Pt8GeSi3 (P2/m)

The starting structure is that of Pt2Si (I4/mmm), with 1/4 of the Si replaced by Ge in one ordered arrangement.

How was it computed?
PBEsol: plane-wave DFT (our DFT code), gave the structure
PET-OMAD-S: machine-learned potential, relaxed for itself

Computing times, on virtual CPUs of a shared Intel Xeon (Granite Rapids) server
Method | k-points | One run
PBEsol (our DFT code) | 8×6×4 | 3.6 min on 1 CPU
rSCAN (VASP) | 8×6×4 | not given
PET-OMAD-S | n/a | under 1 s on 1 CPU
One run is the wall time to compute the 12-atom cell from scratch, at fixed geometry with those k-points, plus any analysis of its bands, orbitals and charges, which differs between methods.

The density of states is a broadened average over interpolated bands, and can be 20% or more from the value at the Fermi level itself.

What does the calculation predict?
Property | PBEsol | PET-OMAD-S
Formation energy (eV/atom) | −0.662 | −0.656
Volume per atom (Å³) | 15.57 | 15.55
Bulk modulus (GPa) | 224 | 211
Density of states within 0.4 eV of E_F (states/eV per atom) | 0.26 | n/a
Shear modulus (GPa) | 75 | 54
Highest phonon at Γ (cm⁻¹) | 379 | 376

It has no band gap in PBEsol.

What is known of its stability?
At 0 K, PBEsol finds no imaginary vibration at the zone centre.

Where are the atoms?
data_Pt8GeSi3
_symmetry_space_group_name_H-M 'P2/m'
_symmetry_Int_Tables_number 10
_cell_length_a 4.102
_cell_length_b 5.572
_cell_length_c 8.202
_cell_angle_alpha 90
_cell_angle_beta 94.51
_cell_angle_gamma 90
loop_
_atom_site_label
_atom_site_fract_x
_atom_site_fract_y
_atom_site_fract_z
Si1 0 0 0.5
Si2 0.4848 0.5 0.2496
Ge1 0 0 0
Pt1 0.0127 0.2525 0.7427
Pt2 0.5 0.2553 0
Pt3 0.5 0.2501 0.5